Relaxed structures: InGa3Al2P6

One point defect at a time was put into InGa3Al2P6: Al vacancy (site 1 of 2); Ga-on-P antisite (site 3 of 4). The perfect cell has 24 atoms. Its lattice was held, and the atoms relaxed.

A neutral Al vacancy (site 1 of 2) in InGa3Al2P6 (R3), 24-atom cell, relaxed in PBEsol (VASP):
23
Lattice="3.3689 -5.8351 0 3.3689 5.8351 0 0 3.8901 12.8302" pbc="T T T"
P 3.369 5.835 2.222
P 3.369 -1.945 2.414
P 3.369 1.945 2.468
Ga 4.566 0.005 3.157
Ga 1.091 1.878 3.157
Ga 4.45 3.951 3.157
P 4.575 0.105 5.553
P 1.172 1.821 5.553
P 4.36 3.91 5.553
In 3.369 -1.945 6.376
Al 3.369 1.945 6.403
Al 3.369 5.835 6.484
P 3.369 1.945 8.82
P 3.369 -1.945 8.893
P 3.369 5.835 8.902
Ga 4.463 0.005 9.708
Ga 1.142 1.967 9.708
Ga 4.502 3.863 9.708
P 4.25 -0.186 12.052
P 1.083 2.247 12.052
P 4.773 3.774 12.052
In 3.369 5.835 12.744
Al 3.369 1.945 12.822

A neutral Ga-on-P antisite (site 3 of 4) in InGa3Al2P6 (R3), 24-atom cell, spin-polarized, relaxed in PBEsol (VASP):
24
Lattice="3.3689 -5.8351 0 3.3689 5.8351 0 0 3.8901 12.8302" pbc="T T T"
Al 3.369 5.835 0.037
Al 3.369 -1.945 0.078
P 3.369 -1.945 2.442
P 3.369 5.835 2.405
P 3.369 1.945 2.461
Ga 4.492 0.01 3.191
Ga 1.131 1.94 3.191
Ga 4.484 3.885 3.191
P 4.533 0.094 5.532
P 1.184 1.862 5.532
P 4.39 3.879 5.532
Al 3.369 5.835 6.298
In 3.369 -1.945 6.411
Al 3.369 1.945 6.38
Ga 3.369 5.835 8.736
P 3.369 1.945 8.786
P 3.369 -1.945 8.928
Ga 4.447 0.023 9.696
Ga 1.166 1.972 9.696
Ga 4.494 3.84 9.696
P 4.344 0.012 12.029
P 1.207 2.067 12.029
P 4.555 3.756 12.029
In 3.369 5.835 12.788
